Relaxed structures: TiMoRu3Ni3

In TiMoRu3Ni3, every Ni atom was replaced by Co or Ir. Each began in the structure of TiMoRu3Ni3, and the atoms and the lattice relaxed within its symmetry.

TiMoRu3Ni3 (P4mm), relaxed in PBEsol (VASP):
{"group": "P4mm", "cell": {"a": 3.707, "c": 7.372}, "sites": [["Mo", "1a", 0, 0, 0.5021], ["Ni", "1b", 0.5, 0.5, 0.5089], ["Ni", "2c", 0, 0.5, 0.7426], ["Ru", "1b", 0.5, 0.5, 0.9839], ["Ru", "2c", 0, 0.5, 0.2641], ["Ti", "1a", 0, 0, 0.9917]]}

TiMoRu3Ni3 (P4mm), relaxed in vdW-DF2 (SIESTA):
{"group": "P4mm", "cell": {"a": 3.848, "c": 7.649}, "sites": [["Mo", "1a", 0, 0, 0.5007], ["Ni", "1b", 0.5, 0.5, 0.5095], ["Ni", "2c", 0, 0.5, 0.7425], ["Ru", "1b", 0.5, 0.5, 0.9846], ["Ru", "2c", 0, 0.5, 0.2643], ["Ti", "1a", 0, 0, 0.9917]]}

TiMoRu3Co3 (P4mm), relaxed in PBEsol (VASP):
{"group": "P4mm", "cell": {"a": 3.683, "c": 7.353}, "sites": [["Co", "1b", 0.5, 0.5, 0.5108], ["Co", "2c", 0, 0.5, 0.7417], ["Mo", "1a", 0, 0, 0.5119], ["Ru", "1b", 0.5, 0.5, 0.9836], ["Ru", "2c", 0, 0.5, 0.2615], ["Ti", "1a", 0, 0, 0.9873]]}

TiMoRu3Co3 (P4mm), relaxed in vdW-DF2 (SIESTA):
{"group": "P4mm", "cell": {"a": 3.815, "c": 7.648}, "sites": [["Co", "1b", 0.5, 0.5, 0.5116], ["Co", "2c", 0, 0.5, 0.7409], ["Mo", "1a", 0, 0, 0.5115], ["Ru", "1b", 0.5, 0.5, 0.9845], ["Ru", "2c", 0, 0.5, 0.2618], ["Ti", "1a", 0, 0, 0.9869]]}

TiMoRu3Ir3 (P4mm), relaxed in PBEsol (VASP):
{"group": "P4mm", "cell": {"a": 3.833, "c": 7.627}, "sites": [["Ir", "1b", 0.5, 0.5, 0.4992], ["Ir", "2c", 0, 0.5, 0.7499], ["Mo", "1a", 0, 0, 0.4922], ["Ru", "1b", 0.5, 0.5, 0.002], ["Ru", "2c", 0, 0.5, 0.2535], ["Ti", "1a", 0, 0, 0.9999]]}

TiMoRu3Ir3 (P4mm), relaxed in vdW-DF2 (SIESTA):
{"group": "P4mm", "cell": {"a": 3.971, "c": 7.904}, "sites": [["Ir", "1b", 0.5, 0.5, 0.4992], ["Ir", "2c", 0, 0.5, 0.7505], ["Mo", "1a", 0, 0, 0.4915], ["Ru", "1b", 0.5, 0.5, 0.0026], ["Ru", "2c", 0, 0.5, 0.2537], ["Ti", "1a", 0, 0, 0.9984]]}

TiMoRu3Ir3 (P4mm), held on the lattice of TiMoRu3Ni3, relaxed in r2SCAN (VASP):
{"group": "P4mm", "cell": {"a": 3.728, "c": 7.415}, "sites": [["Ir", "1b", 0.5, 0.5, 0.499], ["Ir", "2c", 0, 0.5, 0.7513], ["Mo", "1a", 0, 0, 0.4924], ["Ru", "1b", 0.5, 0.5, 0.0027], ["Ru", "2c", 0, 0.5, 0.2508], ["Ti", "1a", 0, 0, 0.0017]]}

TiMoRu3Ir3 (P4mm), held on the lattice of TiMoRu3Ni3, relaxed in PBEsol (VASP):
{"group": "P4mm", "cell": {"a": 3.707, "c": 7.372}, "sites": [["Ir", "1b", 0.5, 0.5, 0.4985], ["Ir", "2c", 0, 0.5, 0.7517], ["Mo", "1a", 0, 0, 0.4928], ["Ru", "1b", 0.5, 0.5, 0.0027], ["Ru", "2c", 0, 0.5, 0.2503], ["Ti", "1a", 0, 0, 0.002]]}

TiMoRu3Ir3 (P4mm), held on the lattice of TiMoRu3Ni3, relaxed in vdW-DF2 (SIESTA):
{"group": "P4mm", "cell": {"a": 3.848, "c": 7.649}, "sites": [["Ir", "1b", 0.5, 0.5, 0.4986], ["Ir", "2c", 0, 0.5, 0.7516], ["Mo", "1a", 0, 0, 0.4928], ["Ru", "1b", 0.5, 0.5, 0.0027], ["Ru", "2c", 0, 0.5, 0.2508], ["Ti", "1a", 0, 0, 0.0011]]}
